Trigonal Al5Ga3B2As10 from first principles

Al5Ga3B2As10 was derived from Ga4BAs5 (R3m; itself made from GaAs by substitution) by replacing 62.5% of the Ga by Al in an ordered pattern. Its cell repeats the parent's along one axis only, so it is a superlattice, whose gap and energy can be far from those of a well-mixed alloy.

How was it computed?
PBE: plane-wave DFT (Quantum ESPRESSO), gave the structure
HSEsol: hybrid DFT (VASP), at the PBE geometry
PET-OMat-S: machine-learned potential, relaxed for itself

Computing times, on virtual CPUs of a shared server
Method | k-points | One run
PBE (Quantum ESPRESSO) | 3×3×3 | 4.8 min on 6 CPUs
HSEsol (VASP) | 2×2×2 | not given
PET-OMat-S | n/a | under 1 s on 1 CPU
One run is the wall time to compute the 20-atom cell from scratch, at fixed geometry with those k-points, plus any analysis of its bands, orbitals and charges, which differs between methods.

What does the calculation predict?
Property | PBE | HSEsol | PET-OMat-S
Band gap (eV) | 0.03 | 0.70 | n/a
Formation energy (eV/atom) | −0.100 | n/a | −0.212
Volume per atom (Å³) | 21.99 | n/a | 21.73
Bulk modulus (GPa) | n/a | n/a | 70

The PBE gap is so narrow that the bands may be crossed or inverted.

What is known of its stability?
At 0 K, PET-OMat-S finds no imaginary vibration in a supercell of 80 atoms.

Where are the atoms?
data_Al5Ga3B2As10
_symmetry_space_group_name_H-M 'R3m'
_symmetry_Int_Tables_number 160
_cell_length_a 3.996
_cell_length_b 3.996
_cell_length_c 95.421
_cell_angle_alpha 90
_cell_angle_beta 90
_cell_angle_gamma 120
loop_
_atom_site_label
_atom_site_fract_x
_atom_site_fract_y
_atom_site_fract_z
B1 0 0 0.8006
B2 0 0 0.3006
Al1 0 0 0.9978
Ga1 0 0 0.4978
Ga2 0 0 0.6993
Al2 0 0 0.199
Ga3 0 0 0.9005
Al3 0 0 0.4006
Al4 0 0 0.6017
Al5 0 0 0.1018
As1 0 0 0.5237
As2 0 0 0.0236
As3 0 0 0.7252
As4 0 0 0.2248
As5 0 0 0.9264
As6 0 0 0.4265
As7 0 0 0.6276
As8 0 0 0.1278
As9 0 0 0.8222
As10 0 0 0.3224